Relaxed structures: Zn2Ga3AlO8

Biaxial strain was applied to Zn2Ga3AlO8 in the (0001) plane. Positive strain is tensile. Indices refer to the conventional cell of the ordered crystal (R-3m). On the cubic axes of the simpler crystal in which Al and Ga aren't told apart, (0001) is of the type {111}. The atoms and the rest of the lattice relaxed, so that the only stress is the imposed one.

Zn2Ga3AlO8 (R-3m), -0.75% biaxial strain in the (0001) plane, relaxed in PBEsol (VASP):
{"group": "R-3m", "cell": {"a": 5.833, "c": 14.353}, "sites": [["Al", "3b", 0, 0, 0.5], ["Ga", "9e", 0, 0.5, 0], ["O", "6c", 0, 0, 0.2617], ["O", "18h", 0.0354, 0.5177, 0.2506], ["Zn", "6c", 0, 0, 0.1251]]}

Zn2Ga3AlO8 (R-3m), +0.75% biaxial strain in the (0001) plane, relaxed in PBEsol (VASP):
{"group": "R-3m", "cell": {"a": 5.921, "c": 14.212}, "sites": [["Al", "3b", 0, 0, 0.5], ["Ga", "9e", 0, 0.5, 0], ["O", "6c", 0, 0, 0.2615], ["O", "18h", 0.0363, 0.5182, 0.2509], ["Zn", "6c", 0, 0, 0.1233]]}

Zn2Ga3AlO8 (R-3m), +1.5% biaxial strain in the (0001) plane, relaxed in PBEsol (VASP):
{"group": "R-3m", "cell": {"a": 5.966, "c": 14.143}, "sites": [["Al", "3b", 0, 0, 0.5], ["Ga", "9e", 0, 0.5, 0], ["O", "6c", 0, 0, 0.2613], ["O", "18h", 0.0368, 0.5184, 0.251], ["Zn", "6c", 0, 0, 0.1225]]}

Zn2Ga3AlO8 (R-3m), +1.5% biaxial strain in the (0001) plane, other dimensions held, relaxed in PBEsol (VASP):
{"group": "R-3m", "cell": {"a": 5.966, "c": 14.282}, "sites": [["Al", "3b", 0, 0, 0.5], ["Ga", "9e", 0, 0.5, 0], ["O", "6c", 0, 0, 0.2617], ["O", "18h", 0.0369, 0.5185, 0.251], ["Zn", "6c", 0, 0, 0.1234]]}
